Relaxed structures: Rb3NbSe3Te

In Rb3NbSe3Te, a fraction x of the Nb atoms was replaced by Ta. Every composition used one cell of 16 atoms with 2 of these sites, and the atoms and the lattice relaxed.

Rb3NbSe3Te (Cmc21), relaxed in HSE06 (VASP):
{"group": "Cmc2_1", "cell": {"a": 10.838, "b": 13.136, "c": 8.763}, "sites": [["Nb", "4a", 0, 0.25, 0.7953], ["Rb", "4a", 0, 0.2237, 0.2872], ["Rb", "8b", 0.2312, 0.4918, 0.3886], ["Se", "4a", 0, 0.398, 0.633], ["Se", "8b", 0.1765, 0.2554, 0.9555], ["Te", "4a", 0, 0.0737, 0.6452]]}

Rb3NbSe3Te (Cmc21), relaxed in PBEsol (GPAW):
{"group": "Cmc2_1", "cell": {"a": 10.565, "b": 12.913, "c": 8.553}, "sites": [["Nb", "4a", 0, 0.247, 0.7963], ["Rb", "4a", 0, 0.2245, 0.2901], ["Rb", "8b", 0.229, 0.494, 0.384], ["Se", "4a", 0, 0.3976, 0.6297], ["Se", "8b", 0.1813, 0.253, 0.961], ["Te", "4a", 0, 0.0685, 0.6429]]}

Rb3NbSe3Te (Cmc21), relaxed in r2SCAN (VASP):
{"group": "Cmc2_1", "cell": {"a": 10.821, "b": 13.041, "c": 8.698}, "sites": [["Nb", "4a", 0, 0.2491, 0.2036], ["Rb", "4a", 0, 0.2252, 0.7101], ["Rb", "8b", 0.2298, 0.4919, 0.6153], ["Se", "4a", 0, 0.3989, 0.3684], ["Se", "8b", 0.1778, 0.2549, 0.0413], ["Te", "4a", 0, 0.071, 0.3557]]}

Rb6TaNbSe6Te2 (Cm), relaxed in PBEsol (GPAW):
{"group": "Cm", "cell": {"a": 12.912, "b": 10.574, "c": 8.56, "beta": 90.04}, "sites": [["Nb", "2a", 0.1784, 0, 0.7967], ["Rb", "2a", 0.1559, 0, 0.2904], ["Rb", "2a", 0.2068, 0.5, 0.7894], ["Rb", "4b", 0.4254, 0.229, 0.3844], ["Rb", "4b", 0.4373, 0.2292, 0.8841], ["Se", "2a", 0.034, 0.5, 0.1291], ["Se", "2a", 0.329, 0, 0.6303], ["Se", "4b", 0.1785, 0.3186, 0.4605], ["Se", "4b", 0.1843, 0.1811, 0.9613], ["Ta", "2a", 0.1846, 0.5, 0.2958], ["Te", "2a", 0.3628, 0.5, 0.1423], ["Te", "2a", 0.4999, 0.5, 0.6432]]}

Rb6TaNbSe6Te2 (Cm), relaxed in r2SCAN (VASP):
{"group": "Cm", "cell": {"a": 13.039, "b": 10.825, "c": 8.704, "beta": 90.05}, "sites": [["Nb", "2a", 0.3196, 0.5, 0.2033], ["Rb", "2a", 0.2938, 0, 0.211], ["Rb", "2a", 0.3437, 0.5, 0.71], ["Rb", "4b", 0.0608, 0.2701, 0.115], ["Rb", "4b", 0.0766, 0.2703, 0.6149], ["Se", "2a", 0.1697, 0.5, 0.3677], ["Se", "2a", 0.4668, 0, 0.8685], ["Se", "4b", 0.3138, 0.3222, 0.0411], ["Se", "4b", 0.3234, 0.1777, 0.5421], ["Ta", "2a", 0.3175, 0, 0.704], ["Te", "2a", 0.1402, 0, 0.8561], ["Te", "2a", 0.4976, 0.5, 0.3556]]}

Rb3TaSe3Te (Cmc21), relaxed in PBEsol (GPAW):
{"group": "Cmc2_1", "cell": {"a": 10.582, "b": 12.911, "c": 8.567}, "sites": [["Rb", "4a", 0, 0.2248, 0.7102], ["Rb", "8b", 0.2293, 0.4942, 0.6154], ["Se", "4a", 0, 0.3975, 0.3701], ["Se", "8b", 0.1813, 0.2528, 0.0392], ["Ta", "4a", 0, 0.2468, 0.2039], ["Te", "4a", 0, 0.0687, 0.3575]]}

Rb3TaSe3Te (Cmc21), relaxed in r2SCAN (VASP):
{"group": "Cmc2_1", "cell": {"a": 10.838, "b": 13.033, "c": 8.707}, "sites": [["Rb", "4a", 0, 0.225, 0.7106], ["Rb", "8b", 0.23, 0.4919, 0.6148], ["Se", "4a", 0, 0.3983, 0.3681], ["Se", "8b", 0.1774, 0.2549, 0.0417], ["Ta", "4a", 0, 0.249, 0.2036], ["Te", "4a", 0, 0.0715, 0.3557]]}
